Relaxed structures: MnCo3Al4

Films of MnCo3Al4 with (110) faces were cut to different thicknesses. Each has the bulk's composition, and bare surfaces. The in-plane lattice was held at the bulk's, and all atoms relaxed.

The (110) surface of MnCo3Al4 (P4/mmm), 4.0 Å film, spin-polarized, relaxed in PBEsol:
16
Lattice="11.632 0 0 0 3.9855 0 0 0 14.9927" pbc="T T F"
Al 4.394 0 6.323
Al 7.238 0 6.323
Al 1.659 0 6.36
Al 9.973 0 6.36
Mn 0 1.993 6.626
Co 3 1.993 6.599
Co 8.632 1.993 6.599
Co 5.816 1.993 6.686
Co 5.816 0 8.307
Mn 0 0 8.367
Co 3 0 8.393
Co 8.632 0 8.393
Al 1.659 1.993 8.633
Al 9.973 1.993 8.633
Al 4.394 1.993 8.67
Al 7.238 1.993 8.67

The (110) surface of MnCo3Al4 (P4/mmm), 6.0 Å film, spin-polarized, relaxed in PBEsol:
24
Lattice="11.632 0 0 0 3.9855 0 0 0 16.9855" pbc="T T F"
Al 1.643 0 6.389
Al 4.417 0 6.395
Al 7.215 0 6.395
Al 9.989 0 6.389
Mn 0 1.993 6.58
Co 2.987 1.993 6.563
Co 5.816 1.993 6.579
Co 8.645 1.993 6.563
Mn 0 0 8.493
Co 2.998 0 8.493
Co 5.816 0 8.493
Co 8.634 0 8.493
Al 1.644 1.993 8.493
Al 4.412 1.993 8.493
Al 7.22 1.993 8.493
Al 9.988 1.993 8.493
Mn 0 1.993 10.406
Co 2.987 1.993 10.422
Co 5.816 1.993 10.406
Co 8.645 1.993 10.422
Al 1.643 0 10.596
Al 4.417 0 10.591
Al 7.215 0 10.591
Al 9.989 0 10.596

The (110) surface of MnCo3Al4 (P4/mmm), 8.0 Å film, spin-polarized, relaxed in PBEsol:
32
Lattice="11.632 0 0 0 3.9855 0 0 0 18.9782" pbc="T T F"
Al 1.654 0 6.376
Al 4.418 0 6.373
Al 7.214 0 6.373
Al 9.978 0 6.376
Mn 0 1.993 6.592
Co 2.995 1.993 6.583
Co 5.816 1.993 6.589
Co 8.637 1.993 6.583
Mn 0 0 8.412
Co 2.995 0 8.494
Co 5.816 0 8.492
Co 8.637 0 8.494
Al 1.604 1.993 8.516
Al 4.41 1.993 8.501
Al 7.222 1.993 8.501
Al 10.028 1.993 8.516
Al 1.604 0 10.462
Al 4.41 0 10.477
Al 7.222 0 10.477
Al 10.028 0 10.462
Co 2.995 1.993 10.485
Co 5.816 1.993 10.486
Co 8.637 1.993 10.485
Mn 0 1.993 10.567
Mn 0 0 12.386
Co 2.995 0 12.396
Co 5.816 0 12.39
Co 8.637 0 12.396
Al 1.654 1.993 12.602
Al 4.418 1.993 12.605
Al 7.214 1.993 12.605
Al 9.978 1.993 12.602

The (110) surface of MnCo3Al4 (P4/mmm), 10.0 Å film, spin-polarized, relaxed in PBEsol:
40
Lattice="11.632 0 0 0 3.9855 0 0 0 20.971" pbc="T T F"
Al 1.652 0 6.373
Al 4.416 0 6.375
Al 7.216 0 6.375
Al 9.98 0 6.373
Mn 0 1.993 6.581
Co 2.99 1.993 6.584
Co 5.816 1.993 6.591
Co 8.642 1.993 6.584
Mn 0 0 8.423
Co 2.991 0 8.506
Co 5.816 0 8.502
Co 8.641 0 8.506
Al 1.606 1.993 8.508
Al 4.407 1.993 8.492
Al 7.225 1.993 8.492
Al 10.026 1.993 8.508
Al 1.568 0 10.485
Al 4.405 0 10.485
Al 7.227 0 10.485
Al 10.064 0 10.485
Mn 0 1.993 10.485
Co 2.994 1.993 10.485
Co 5.816 1.993 10.485
Co 8.638 1.993 10.485
Mn 0 0 12.548
Co 2.991 0 12.465
Co 5.816 0 12.469
Co 8.641 0 12.465
Al 1.606 1.993 12.463
Al 4.407 1.993 12.479
Al 7.225 1.993 12.479
Al 10.026 1.993 12.463
Mn 0 1.993 14.39
Co 2.99 1.993 14.387
Co 5.816 1.993 14.38
Co 8.642 1.993 14.387
Al 1.652 0 14.598
Al 4.416 0 14.596
Al 7.216 0 14.596
Al 9.98 0 14.598
